SrSb2Co2O7 (C2)

The starting structure is that of BaSb2Al2O7 (R32), with Al replaced by Co, and Ba replaced by Sr.

VASP relaxed the atoms and the lattice in PBE+U, with PBE PAW potentials (O, Co, Sr_sv, Sb), a 520 eV cutoff, Gaussian smearing of 0.05 eV, U = 3.32 eV on Co d and 4×4×3 k-points along the computed cell's own vectors. r2SCAN was run once at that geometry, with no U, from the same starting spins. The spins are collinear and spin–orbit coupling is left out, so no moment has an orbital part. An atom's moment is the part within a sphere round it, so the atoms' moments needn't add up to the cell's. In a test, such moments on V to Ni lay typically 0.2 to 0.4 μB from measured ordered moments. In a test, a search of spin orders like the one below ended with antiparallel spins for three in four known antiferromagnets, and with parallel ones for seven in eight ferromagnets.

Computing times, on virtual CPUs of a shared Intel Xeon server
Method | k-points | Work | Runs | Total CPU time
PBE+U (VASP) | 4×4×3 | 1 cell of 24 atoms, relaxed | 31 | 31 h
r2SCAN (VASP) | 4×4×3 | 1 cell of 24 atoms, fixed geometry | 1 | 1.9 h
A total includes any relaxation, mostly from another method's geometry, and further runs for band edges, spin states, other properties or references, whose cells and meshes can differ.

The PBE+U formation energy is against the pure elements, each relaxed by the same method but with no U on Co. It includes the fitted corrections of Wang et al. (2021) that the Materials Project uses: −0.687 eV for each O and −1.638 eV for each Co. In a test on known compounds, such values lay typically 0.05 eV per atom from measured enthalpies, and over 0.18 in one case of ten. It doesn't show whether the crystal is stable against other compounds.

Property | Method and value
Net spin moment of the 24-atom cell | PBE+U gives 0.00 μB, r2SCAN gives 0.00 μB
Formation energy | PBE+U gives −1.823 eV/atom
Volume | PBE+U gives 17.43 Å³ per atom

In PBE+U the state given has antiparallel spins that cancel, and a gap at the computed k-points. Its spins started with sizes of 4 μB on Co. The cell was doubled to hold this order. The crystal was first relaxed from a start with parallel spins, and two other patterns of signs were then tried at that geometry. The lower lay 188 meV per atom of Co below the first state, so it was relaxed in its turn and is the one given. The first had parallel spins, with a net moment of 16.00 μB for this cell. An order that wasn't tried may lie lower. The relaxation kept the symmetry of the atoms and their starting spins. Any distortions of under 0.02 Å were then averaged out. The crystal started in the space group R32 and ended in C2. That change may belong to this one state at 0 K, and need not be seen in a sample.

The crystal is monoclinic (C2). Its 24-atom cell in fractional coordinates:
a, b, c = 5.429, 8.597, 9.664 Å; α, β, γ = 101.5°, 90°, 71.59°
O 0.0347 0.297 0.8967
O 0.4633 0.304 0.7216
O 0.0272 0.299 0.5258
O 0.2673 0.696 0.7784
O 0.8317 0.703 0.6033
O 0.0651 0 0
O 0.8262 0.701 0.9742
O 0.5347 0.297 0.3967
O 0.9633 0.304 0.2216
O 0.5272 0.299 0.0258
O 0.7674 0.696 0.2784
O 0.3317 0.703 0.1033
O 0.5651 0 0.5
O 0.3262 0.701 0.4742
Co 0.3876 0.2208 0.5365
Co 0.1084 0.7792 0.9635
Co 0.8876 0.2208 0.0365
Co 0.6084 0.7792 0.4635
Sr 0.7483 0.5 0.75
Sr 0.2483 0.5 0.25
Sb 0.0799 0.8304 0.6425
Sb 0.4103 0.1696 0.8575
Sb 0.5799 0.8304 0.1425
Sb 0.9103 0.1696 0.3575

Spin moments in μB, in the same order of atoms:
PBE+U: −0.14 0.14 0.15 0.14 −0.14 0.00 0.15 0.14 −0.14 −0.15 −0.14 0.14 0.00 −0.15 2.93 2.93 −2.93 −2.93 0.00 0.00 −0.01 −0.01 0.01 0.01
r2SCAN: −0.16 0.16 0.17 0.16 −0.16 0.00 0.17 0.15 −0.16 −0.17 −0.16 0.15 0.00 −0.17 2.85 2.85 −2.85 −2.85 0.00 0.00 −0.01 −0.01 0.01 0.01